Hexagonal NbMoRu2Co2 from first principles

This crystal was built from TaRuCo (P63/mmc) by replacing Ta by Mo, then making a 1 + 1 superlattice of Mo and Nb (0001) planes.

Method
r2SCAN: meta-GGA DFT (VASP), gave the structure
PBEsol: plane-wave DFT (VASP), relaxed for itself
RPA@r2SCAN: random-phase approximation (VASP), at the r2SCAN geometry

Computing times, on virtual CPUs of a shared Intel Xeon server
Method | k-points | One run
r2SCAN (VASP) | 10×10×7 | 3.2 min on 2 CPUs
PBEsol (VASP) | 10×10×7 | 80 s on 1 CPU
r2SCAN-L (VASP) | 10×10×7 | 1.7 min on 2 CPUs
LAK (VASP) | 10×10×7 | 5 min on 2 CPUs
RPA@r2SCAN (VASP) | n/a | 86 min on 16 CPUs
One run is the wall time to compute the 6-atom cell from scratch, at fixed geometry with those k-points, plus any analysis of its bands, orbitals and charges, which differs between methods. The RPA's time for a cell covers about twenty starts of its program, on the primitive cell and several k-meshes, which count as one run.

The properties listed below are for a state with no moment on Co. The RPA's numerical error is about 5 meV per atom in a crystal with a clear gap and 15 in one without, or at times three times that, so it doesn't resolve smaller differences. Its formation energies count from magnetic elements whose own energies can be 0.1 to 0.2 eV per atom off. Optical values are for the mean permittivity over polarisations, from direct transitions, broadened by 0.1 eV or more, and lack excitons, local fields and phonons. They have a k-mesh of their own (16×16×12), which can leave them a few per cent off. Free electrons have Gaussian fillings of 0.2 eV here, and an assumed damping of 0.1 eV. In tests on known metals, the reflectance of orange or red light was typically 5 points off, but up to 30 in coloured ones such as copper and gold.

Structure
The crystal is hexagonal (P-6m2). Its primitive cell in POSCAR format:
NbMoRu2Co2
1.0
4.1841 0 0
-2.092 3.6235 0
0 0 5.2713
Co Ru Nb Mo
2 2 1 1
Direct
0.3333 0.6667 0.75
0.6667 0.3333 0.25
0 0 0.9935
0 0 0.5065
0.3333 0.6667 0.25
0.6667 0.3333 0.75

Properties
Property | r2SCAN | PBEsol | RPA@r2SCAN
Formation energy (eV/atom) | −0.063 | −0.144 | −0.086
Volume per atom (Å³) | 13.32 | 13.10 | n/a
Reflectance at 589 nm (%) | 67.3 | 67.6 | n/a
Refractive index at 589 nm | 5.26 | 4.97 | n/a

It has no band gap in r2SCAN, and the states at the Fermi level are mainly Co d and Ru d. In GPAW, PBEsol gives a refractive index at 589 nm of 4.49 (while in VASP it gives 4.97). LAK in the program VASP disagrees on the formation energy, giving 0.080 eV/atom.

Stability
At 0 K, the machine-learned potential MACE-MPA-0 finds no imaginary vibration in a supercell of 48 atoms.